Relaxed structures: TiNbC2

In TiNbC2, every Nb atom was replaced by V, Hf or Ta. Each began in the structure of TiNbC2, and the atoms and the lattice relaxed within its symmetry.

TiVC2 (P4/mmm), relaxed in PBEsol (VASP):
{"group": "P4/mmm", "cell": {"a": 2.978, "c": 4.188}, "sites": [["C", "1b", 0, 0, 0.5], ["C", "1c", 0.5, 0.5, 0], ["Ti", "1d", 0.5, 0.5, 0.5], ["V", "1a", 0, 0, 0]]}

TiHfC2 (P4/mmm), relaxed in revTPSS (VASP):
{"group": "P4/mmm", "cell": {"a": 3.178, "c": 4.482}, "sites": [["C", "1b", 0, 0, 0.5], ["C", "1c", 0.5, 0.5, 0], ["Hf", "1a", 0, 0, 0], ["Ti", "1d", 0.5, 0.5, 0.5]]}

TiVC2 (P4/mmm), held on the lattice of TiNbC2, relaxed in PBEsol (VASP):
{"group": "P4/mmm", "cell": {"a": 3.102, "c": 4.363}, "sites": [["C", "1b", 0, 0, 0.5], ["C", "1c", 0.5, 0.5, 0], ["Ti", "1d", 0.5, 0.5, 0.5], ["V", "1a", 0, 0, 0]]}

TiVC2 (P4/mmm), held on the lattice of TiNbC2, relaxed in LDA (ABINIT):
{"group": "P4/mmm", "cell": {"a": 3.084, "c": 4.341}, "sites": [["C", "1b", 0, 0, 0.5], ["C", "1c", 0.5, 0.5, 0], ["Ti", "1d", 0.5, 0.5, 0.5], ["V", "1a", 0, 0, 0]]}
